Relaxed structures: TaNbAsP

One point defect at a time was put into TaNbAsP: P vacancy; Ta vacancy. The perfect cell has 36 atoms. Its lattice was held, and the atoms relaxed.

A neutral P vacancy in TaNbAsP (Imm2), 36-atom cell, relaxed in r2SCAN:
{"group": "Imm2", "cell": {"a": 10.095, "b": 10.239, "c": 11.587}, "sites": [["As", "2a", 0, 0, 0.4166], ["As", "4c", 0.1647, 0.5, 0.9204], ["As", "4d", 0, 0.3374, 0.4129], ["As", "8e", 0.1672, 0.1668, 0.9172], ["Nb", "2a", 0, 0, 0.8273], ["Nb", "4c", 0.1695, 0.5, 0.3268], ["Nb", "4d", 0, 0.3335, 0.8289], ["Nb", "8e", 0.1666, 0.1665, 0.3294], ["P", "4c", 0.1676, 0, 0.6647], ["P", "4d", 0, 0.1712, 0.1655], ["P", "8e", 0.1666, 0.3342, 0.6651], ["Ta", "2b", 0, 0.5, 0.587], ["Ta", "4c", 0.1641, 0, 0.0885], ["Ta", "4d", 0, 0.1671, 0.5874], ["Ta", "8e", 0.1704, 0.3313, 0.0885]]}

A neutral P vacancy in TaNbAsP (Imm2), 36-atom cell, relaxed in PBEsol:
{"group": "Imm2", "cell": {"a": 10.038, "b": 10.203, "c": 11.439}, "sites": [["As", "2a", 0, 0, 0.416], ["As", "4c", 0.1648, 0.5, 0.9194], ["As", "4d", 0, 0.337, 0.4126], ["As", "8e", 0.1673, 0.1669, 0.9169], ["Nb", "2a", 0, 0, 0.8278], ["Nb", "4c", 0.1688, 0.5, 0.327], ["Nb", "4d", 0, 0.3334, 0.8289], ["Nb", "8e", 0.1667, 0.1664, 0.3298], ["P", "4c", 0.1674, 0, 0.6645], ["P", "4d", 0, 0.1704, 0.1656], ["P", "8e", 0.1668, 0.3339, 0.6649], ["Ta", "2b", 0, 0.5, 0.5874], ["Ta", "4c", 0.1644, 0, 0.0886], ["Ta", "4d", 0, 0.1671, 0.5874], ["Ta", "8e", 0.1692, 0.3322, 0.0891]]}

A neutral Ta vacancy in TaNbAsP (Imm2), 36-atom cell, relaxed in r2SCAN:
{"group": "Imm2", "cell": {"a": 10.095, "b": 10.239, "c": 11.587}, "sites": [["As", "2b", 0, 0.5, 0.7517], ["As", "4c", 0.1645, 0, 0.246], ["As", "4d", 0, 0.1651, 0.7577], ["As", "8e", 0.1683, 0.3358, 0.2507], ["Nb", "2b", 0, 0.5, 0.1609], ["Nb", "4c", 0.1645, 0, 0.6605], ["Nb", "4d", 0, 0.1731, 0.1586], ["Nb", "8e", 0.1645, 0.3309, 0.6626], ["P", "2a", 0, 0, 0.4979], ["P", "4c", 0.1677, 0.5, 0.9985], ["P", "4d", 0, 0.3314, 0.5003], ["P", "8e", 0.1703, 0.1669, 0.9973], ["Ta", "4c", 0.1638, 0.5, 0.4231], ["Ta", "4d", 0, 0.3327, 0.9216], ["Ta", "8e", 0.1663, 0.1659, 0.4201]]}

A neutral Ta vacancy in TaNbAsP (Imm2), 36-atom cell, relaxed in PBEsol:
{"group": "Imm2", "cell": {"a": 10.038, "b": 10.203, "c": 11.439}, "sites": [["As", "2b", 0, 0.5, 0.7506], ["As", "4c", 0.1649, 0, 0.2458], ["As", "4d", 0, 0.1636, 0.7594], ["As", "8e", 0.168, 0.3354, 0.2499], ["Nb", "2b", 0, 0.5, 0.1614], ["Nb", "4c", 0.1648, 0, 0.6613], ["Nb", "4d", 0, 0.1719, 0.1588], ["Nb", "8e", 0.1646, 0.3307, 0.663], ["P", "2a", 0, 0, 0.4978], ["P", "4c", 0.1679, 0.5, 0.9987], ["P", "4d", 0, 0.3312, 0.5001], ["P", "8e", 0.1687, 0.1655, 0.9963], ["Ta", "4c", 0.1636, 0.5, 0.4228], ["Ta", "4d", 0, 0.3337, 0.9219], ["Ta", "8e", 0.1666, 0.1662, 0.4204]]}
